Relaxed structures: Pd4Ag3Te

One point defect at a time was put into Pd4Ag3Te: Pd vacancy; Ag-on-Pd antisite; Te vacancy. The perfect cell has 32 atoms. Its lattice was held, and the atoms relaxed.

Pd4Ag3Te (I4/mmm), relaxed in r2SCAN:
{"group": "I4/mmm", "cell": {"a": 4.727, "c": 12.006}, "sites": [["Ag", "2a", 0, 0, 0], ["Ag", "4e", 0, 0, 0.2455], ["Pd", "8g", 0, 0.5, 0.1222], ["Te", "2b", 0, 0, 0.5]]}

Pd4Ag3Te (I4/mmm), relaxed in PBEsol:
{"group": "I4/mmm", "cell": {"a": 4.683, "c": 11.836}, "sites": [["Ag", "2a", 0, 0, 0], ["Ag", "4e", 0, 0, 0.2456], ["Pd", "8g", 0, 0.5, 0.1226], ["Te", "2b", 0, 0, 0.5]]}

Pd4Ag3Te (I4/mmm), relaxed in r2SCAN+D3(BJ)-ATM:
{"group": "I4/mmm", "cell": {"a": 4.704, "c": 11.979}, "sites": [["Ag", "2a", 0, 0, 0], ["Ag", "4e", 0, 0, 0.2457], ["Pd", "8g", 0, 0.5, 0.1224], ["Te", "2b", 0, 0, 0.5]]}

A neutral Pd vacancy in Pd4Ag3Te (I4/mmm), 32-atom cell, relaxed in r2SCAN:
31
Lattice="-4.727 4.727 0 -4.727 -4.727 0 0 4.727 12.0055" pbc="T T T"
Te -2.363 -2.354 0.006
Te -2.363 2.354 0.006
Pd -4.727 -2.364 1.445
Pd -2.363 0 1.448
Pd -4.727 2.363 1.445
Pd -7.09 0 1.484
Ag -4.736 0 2.952
Ag -4.718 4.727 2.952
Ag -7.09 2.353 3.072
Ag -2.363 2.374 3.072
Pd -2.363 0 4.521
Pd -4.727 -2.363 4.561
Pd -7.09 0 4.614
Pd -4.727 2.364 4.561
Te -4.73 0 6
Ag -2.363 2.287 6.049
Ag -7.09 2.44 6.049
Te -4.724 4.727 6
Pd -4.727 2.363 7.483
Pd -2.363 4.727 7.523
Pd -4.727 7.09 7.483
Ag -2.363 2.249 8.919
Ag -7.09 2.478 8.919
Ag -4.632 0 9.011
Ag -4.822 4.727 9.011
Pd -4.727 2.363 10.493
Pd -2.363 4.727 10.453
Pd -4.727 7.09 10.493
Pd -7.09 4.727 10.622
Ag -4.706 4.727 11.984
Ag -0.021 4.727 11.984

A neutral Pd vacancy in Pd4Ag3Te (I4/mmm), 32-atom cell, relaxed in PBEsol:
31
Lattice="-4.6829 4.6829 0 -4.6829 -4.6829 0 0 4.6829 11.8362" pbc="T T T"
Te -2.341 -2.33 0.001
Te -2.341 2.33 0.001
Pd -4.683 -2.341 1.433
Pd -2.341 0 1.432
Pd -4.683 2.341 1.433
Pd -7.024 0 1.474
Ag -4.688 0 2.914
Ag -4.677 4.683 2.914
Ag -7.024 2.335 3.025
Ag -2.341 2.348 3.025
Pd -4.683 -2.341 4.49
Pd -7.024 0 4.536
Pd -2.341 0 4.46
Pd -4.683 2.341 4.49
Te -4.681 0 5.923
Te -4.685 4.683 5.923
Ag -2.341 2.272 5.959
Ag -7.024 2.411 5.959
Pd -4.683 2.341 7.377
Pd -2.341 4.683 7.415
Pd -4.683 7.024 7.377
Ag -2.341 2.226 8.792
Ag -7.024 2.457 8.792
Ag -4.586 0 8.882
Ag -4.78 4.683 8.882
Pd -4.683 2.341 10.344
Pd -2.341 4.683 10.306
Pd -4.683 7.024 10.344
Pd -7.024 4.683 10.472
Ag -4.664 4.683 11.819
Ag -0.019 4.683 11.819

A neutral Ag-on-Pd antisite in Pd4Ag3Te (I4/mmm), 32-atom cell, relaxed in r2SCAN:
32
Lattice="-4.727 4.727 0 -4.727 -4.727 0 0 4.727 12.0055" pbc="T T T"
Te -7.09 -2.351 0.02
Te -7.09 2.351 0.02
Pd -2.363 0 1.439
Pd -4.727 -2.363 1.453
Pd -7.09 0 1.475
Pd -4.727 2.363 1.453
Ag -4.698 0 2.933
Ag -4.756 4.727 2.933
Ag -2.363 2.331 3.054
Ag -7.09 2.396 3.054
Pd -4.727 -2.363 4.528
Pd -7.09 0 4.47
Pd -4.727 2.363 4.528
Pd -2.363 0 4.601
Te -4.813 0 5.924
Te -4.641 4.727 5.924
Ag -7.09 2.375 6.01
Ag -2.363 2.352 6.01
Pd -4.727 2.363 7.48
Pd -2.363 4.727 7.451
Pd -4.727 7.09 7.48
Ag -7.09 4.727 7.625
Ag -7.09 2.311 8.969
Ag -2.363 2.416 8.969
Ag -4.775 0 9.061
Ag -4.679 4.727 9.061
Pd -4.727 2.364 10.532
Pd -7.09 4.727 10.526
Pd -4.727 7.091 10.532
Pd -2.363 4.727 10.572
Ag -9.443 4.727 12.002
Ag -4.738 4.727 12.002

A neutral Ag-on-Pd antisite in Pd4Ag3Te (I4/mmm), 32-atom cell, relaxed in PBEsol:
32
Lattice="-4.6829 4.6829 0 -4.6829 -4.6829 0 0 4.6829 11.8362" pbc="T T T"
Te -7.024 -2.331 0.011
Ag -9.358 0 0
Ag -4.69 0 0
Te -7.024 2.331 0.011
Pd -4.683 -2.341 1.445
Pd -2.341 0 1.434
Pd -4.683 2.341 1.445
Pd -7.024 0 1.464
Ag -4.659 0 2.897
Ag -4.707 4.683 2.897
Ag -2.341 2.316 3.008
Ag -7.024 2.367 3.008
Pd -7.024 0 4.412
Pd -4.683 -2.341 4.457
Pd -2.341 0 4.514
Pd -4.683 2.341 4.457
Te -4.762 0 5.856
Ag -2.341 2.331 5.92
Ag -7.024 2.352 5.92
Te -4.604 4.683 5.856
Pd -4.683 2.341 7.373
Pd -2.341 4.683 7.353
Pd -4.683 7.024 7.373
Ag -7.024 4.683 7.489
Ag -7.024 2.3 8.84
Ag -2.341 2.383 8.84
Ag -4.719 0 8.932
Ag -4.647 4.683 8.932
Pd -4.683 2.341 10.382
Pd -7.024 4.683 10.385
Pd -2.341 4.683 10.412
Pd -4.683 7.024 10.382

A neutral Te vacancy in Pd4Ag3Te (I4/mmm), 32-atom cell, relaxed in r2SCAN:
{"group": "I4/mmm", "cell": {"a": 6.685, "c": 24.011}, "sites": [["Ag", "4c", 0, 0.5, 0], ["Ag", "4e", 0, 0, 0.1167], ["Ag", "4e", 0, 0, 0.2528], ["Ag", "4e", 0, 0, 0.3691], ["Ag", "8g", 0, 0.5, 0.1217], ["Pd", "16m", 0.2406, 0.2406, 0.4393], ["Pd", "16m", 0.241, 0.241, 0.1882], ["Te", "2b", 0, 0, 0.5], ["Te", "4d", 0, 0.5, 0.25]]}

A neutral Te vacancy in Pd4Ag3Te (I4/mmm), 32-atom cell, relaxed in PBEsol:
{"group": "I4/mmm", "cell": {"a": 6.623, "c": 23.672}, "sites": [["Ag", "4c", 0, 0.5, 0], ["Ag", "4e", 0, 0, 0.1179], ["Ag", "4e", 0, 0, 0.2524], ["Ag", "4e", 0, 0, 0.3698], ["Ag", "8g", 0, 0.5, 0.1218], ["Pd", "16m", 0.2422, 0.2422, 0.1881], ["Pd", "16m", 0.2427, 0.2427, 0.4393], ["Te", "2b", 0, 0, 0.5], ["Te", "4d", 0, 0.5, 0.25]]}

A neutral Te vacancy in Pd4Ag3Te (I4/mmm), 32-atom cell, relaxed in r2SCAN+D3(BJ)-ATM:
{"group": "I4/mmm", "cell": {"a": 6.652, "c": 23.959}, "sites": [["Ag", "4c", 0, 0.5, 0], ["Ag", "4e", 0, 0, 0.1171], ["Ag", "4e", 0, 0, 0.253], ["Ag", "4e", 0, 0, 0.3697], ["Ag", "8g", 0, 0.5, 0.1217], ["Pd", "16m", 0.2412, 0.2412, 0.1882], ["Pd", "16m", 0.2423, 0.2423, 0.4394], ["Te", "2b", 0, 0, 0.5], ["Te", "4d", 0, 0.5, 0.25]]}
